Relaxed structures: Cu2HgGeS4

In Cu2HgGeS4, one Ge atom in 4 was replaced by B or Bi. All runs used one cell of 32 atoms, in which the atoms and the lattice relaxed.

Cu2HgGeS4 (I-42m), relaxed in r2SCAN+rVV10:
{"group": "I-42m", "cell": {"a": 5.488, "c": 10.426}, "sites": [["Cu", "4d", 0, 0.5, 0.25], ["Ge", "2b", 0, 0, 0.5], ["Hg", "2a", 0, 0, 0], ["S", "8i", 0.2254, 0.2254, 0.6354]]}

B substituting for Ge in Cu2HgGeS4 (I-42m), 1 in 4, relaxed in r2SCAN:
{"group": "I-4m2", "cell": {"a": 7.695, "c": 20.771}, "sites": [["B", "2a", 0, 0, 0], ["Cu", "16j", 0.2415, 0.2432, 0.1204], ["Ge", "2b", 0, 0, 0.5], ["Ge", "2c", 0, 0.5, 0.25], ["Ge", "2d", 0, 0.5, 0.75], ["Hg", "4e", 0, 0, 0.2555], ["Hg", "4f", 0, 0.5, 0.0071], ["S", "8i", 0, 0.2004, 0.0584], ["S", "8i", 0, 0.2275, 0.5672], ["S", "8i", 0, 0.2702, 0.817], ["S", "8i", 0, 0.2792, 0.3213]]}

B substituting for Ge in Cu2HgGeS4 (I-42m), 1 in 4, relaxed in PBEsol:
{"group": "I-4m2", "cell": {"a": 7.62, "c": 20.684}, "sites": [["B", "2a", 0, 0, 0], ["Cu", "16j", 0.2412, 0.2435, 0.1205], ["Ge", "2b", 0, 0, 0.5], ["Ge", "2c", 0, 0.5, 0.25], ["Ge", "2d", 0, 0.5, 0.75], ["Hg", "4e", 0, 0, 0.2557], ["Hg", "4f", 0, 0.5, 0.0061], ["S", "8i", 0, 0.2012, 0.0585], ["S", "8i", 0, 0.2298, 0.5681], ["S", "8i", 0, 0.2674, 0.8178], ["S", "8i", 0, 0.2773, 0.3225]]}

B substituting for Ge in Cu2HgGeS4 (I-42m), 1 in 4, relaxed in r2SCAN+rVV10:
{"group": "I-4m2", "cell": {"a": 7.664, "c": 20.656}, "sites": [["B", "2a", 0, 0, 0], ["Cu", "16j", 0.2414, 0.2433, 0.1204], ["Ge", "2b", 0, 0, 0.5], ["Ge", "2c", 0, 0.5, 0.25], ["Ge", "2d", 0, 0.5, 0.75], ["Hg", "4e", 0, 0, 0.2558], ["Hg", "4f", 0, 0.5, 0.0072], ["S", "8i", 0, 0.2006, 0.0585], ["S", "8i", 0, 0.228, 0.5674], ["S", "8i", 0, 0.2697, 0.8171], ["S", "8i", 0, 0.2791, 0.3216]]}

Bi substituting for Ge in Cu2HgGeS4 (I-42m), 1 in 4, relaxed in r2SCAN:
{"group": "I-4m2", "cell": {"a": 7.834, "c": 21.452}, "sites": [["Bi", "2a", 0, 0, 0], ["Cu", "16j", 0.2419, 0.2436, 0.3719], ["Ge", "2b", 0, 0, 0.5], ["Ge", "2c", 0, 0.5, 0.25], ["Ge", "2d", 0, 0.5, 0.75], ["Hg", "4e", 0, 0, 0.2409], ["Hg", "4f", 0, 0.5, 0.0016], ["S", "8i", 0, 0.2257, 0.5667], ["S", "8i", 0, 0.2532, 0.0794], ["S", "8i", 0, 0.2657, 0.3118], ["S", "8i", 0, 0.2814, 0.8189]]}

Bi substituting for Ge in Cu2HgGeS4 (I-42m), 1 in 4, relaxed in PBEsol:
{"group": "I-4m2", "cell": {"a": 7.761, "c": 21.346}, "sites": [["Bi", "2a", 0, 0, 0], ["Cu", "16j", 0.2432, 0.2432, 0.628], ["Ge", "2b", 0, 0, 0.5], ["Ge", "2c", 0, 0.5, 0.25], ["Ge", "2d", 0, 0.5, 0.75], ["Hg", "4e", 0, 0, 0.2419], ["Hg", "4f", 0, 0.5, 0.0009], ["S", "8i", 0, 0.2283, 0.5677], ["S", "8i", 0, 0.2555, 0.0795], ["S", "8i", 0, 0.2635, 0.3129], ["S", "8i", 0, 0.2786, 0.8197]]}

Bi substituting for Ge in Cu2HgGeS4 (I-42m), 1 in 4, relaxed in r2SCAN+rVV10:
{"group": "I-4m2", "cell": {"a": 7.8, "c": 21.329}, "sites": [["Bi", "2a", 0, 0, 0], ["Cu", "16j", 0.2418, 0.243, 0.3718], ["Ge", "2b", 0, 0, 0.5], ["Ge", "2c", 0, 0.5, 0.25], ["Ge", "2d", 0, 0.5, 0.75], ["Hg", "4e", 0, 0, 0.2403], ["Hg", "4f", 0, 0.5, 0.0013], ["S", "8i", 0, 0.226, 0.5668], ["S", "8i", 0, 0.2537, 0.0796], ["S", "8i", 0, 0.2648, 0.3117], ["S", "8i", 0, 0.2815, 0.8193]]}
